Relaxed structures: Ni4SiGe3

In Ni4SiGe3, every Ni atom was replaced by Zr, Pd or Pt. Each began in the structure of Ni4SiGe3, and the atoms and the lattice relaxed within its symmetry.

Ni4SiGe3 (Pm), relaxed in revTPSS (VASP):
{"group": "Pm", "cell": {"a": 5.209, "b": 3.428, "c": 5.56, "beta": 90.09}, "sites": [["Ge", "1a", 0.3188, 0, 0.0891], ["Ge", "1a", 0.8185, 0, 0.4057], ["Ge", "1b", 0.1849, 0.5, 0.5956], ["Ni", "1a", 0.4969, 0, 0.6903], ["Ni", "1a", 0.9797, 0, 0.819], ["Ni", "1b", 0.0066, 0.5, 0.1784], ["Ni", "1b", 0.5124, 0.5, 0.3125], ["Si", "1b", 0.6822, 0.5, 0.9095]]}

Zr4SiGe3 (Pmm2), relaxed in PBE (CP2K):
{"group": "Pmm2", "cell": {"a": 3.803, "b": 6.844, "c": 6.581}, "sites": [["Ge", "1a", 0, 0, 0.5833], ["Ge", "1c", 0.5, 0, 0.0836], ["Ge", "1d", 0.5, 0.5, 0.4164], ["Si", "1b", 0, 0.5, 0.9167], ["Zr", "2g", 0, 0.2518, 0.2473], ["Zr", "2h", 0.5, 0.2537, 0.7527]]}

Pd4SiGe3 (Pm), relaxed in PBEsol (VASP):
{"group": "Pm", "cell": {"a": 5.714, "b": 3.502, "c": 6.203, "beta": 90.06}, "sites": [["Ge", "1a", 0.3174, 0, 0.0751], ["Ge", "1a", 0.8189, 0, 0.4217], ["Ge", "1b", 0.1845, 0.5, 0.5784], ["Pd", "1a", 0.5017, 0, 0.6966], ["Pd", "1a", 0.9852, 0, 0.8148], ["Pd", "1b", 0.0004, 0.5, 0.1829], ["Pd", "1b", 0.5074, 0.5, 0.3069], ["Si", "1b", 0.6845, 0.5, 0.9235]]}

Pd4SiGe3 (Pm), relaxed in PBE (CP2K):
{"group": "Pm", "cell": {"a": 5.843, "b": 3.556, "c": 6.329, "beta": 90.01}, "sites": [["Ge", "1a", 0.3133, 0, 0.0755], ["Ge", "1a", 0.8151, 0, 0.4212], ["Ge", "1b", 0.1889, 0.5, 0.5791], ["Pd", "1a", 0.5046, 0, 0.7002], ["Pd", "1a", 0.9858, 0, 0.8135], ["Pd", "1b", 0.506, 0.5, 0.3041], ["Pd", "1b", 0.9975, 0.5, 0.1837], ["Si", "1b", 0.6888, 0.5, 0.9227]]}

Pt4SiGe3 (Pm), relaxed in revTPSS (VASP):
{"group": "Pm", "cell": {"a": 5.668, "b": 3.652, "c": 6.002, "beta": 90.16}, "sites": [["Ge", "1a", 0.3194, 0, 0.0865], ["Ge", "1a", 0.8212, 0, 0.4112], ["Ge", "1b", 0.1819, 0.5, 0.5881], ["Pt", "1a", 0.5028, 0, 0.6974], ["Pt", "1a", 0.9887, 0, 0.8139], ["Pt", "1b", 0.5061, 0.5, 0.3083], ["Pt", "1b", 0.9987, 0.5, 0.1808], ["Si", "1b", 0.6812, 0.5, 0.9138]]}

Pt4SiGe3 (Pm), relaxed in PBE (CP2K):
{"group": "Pm", "cell": {"a": 5.802, "b": 3.731, "c": 6.136, "beta": 90.14}, "sites": [["Ge", "1a", 0.313, 0, 0.0879], ["Ge", "1a", 0.8148, 0, 0.4096], ["Ge", "1b", 0.1883, 0.5, 0.5894], ["Pt", "1a", 0.5104, 0, 0.7048], ["Pt", "1a", 0.9942, 0, 0.8099], ["Pt", "1b", 0.5006, 0.5, 0.3039], ["Pt", "1b", 0.9913, 0.5, 0.1819], ["Si", "1b", 0.6873, 0.5, 0.9126]]}

Pt4SiGe3 (Pm), held on the lattice of Ni4SiGe3, relaxed in PBEsol (VASP):
{"group": "Pm", "cell": {"a": 5.249, "b": 3.433, "c": 5.679, "beta": 90.04}, "sites": [["Ge", "1a", 0.3331, 0, 0.085], ["Ge", "1a", 0.8334, 0, 0.413], ["Ge", "1b", 0.1691, 0.5, 0.5868], ["Pt", "1a", 0.489, 0, 0.6876], ["Pt", "1a", 0.9779, 0, 0.8203], ["Pt", "1b", 0.0117, 0.5, 0.1771], ["Pt", "1b", 0.5166, 0.5, 0.3155], ["Si", "1b", 0.6691, 0.5, 0.9147]]}

Pt4SiGe3 (Pm), held on the lattice of Ni4SiGe3, relaxed in PBE (CP2K):
{"group": "Pm", "cell": {"a": 5.363, "b": 3.47, "c": 5.828, "beta": 90.04}, "sites": [["Ge", "1a", 0.1727, 0, 0.4146], ["Ge", "1b", 0.3296, 0.5, 0.9167], ["Ge", "1b", 0.83, 0.5, 0.5854], ["Pt", "1a", 0.0082, 0, 0.8216], ["Pt", "1a", 0.5138, 0, 0.6872], ["Pt", "1b", 0.4924, 0.5, 0.3094], ["Pt", "1b", 0.98, 0.5, 0.181], ["Si", "1a", 0.6733, 0, 0.0841]]}
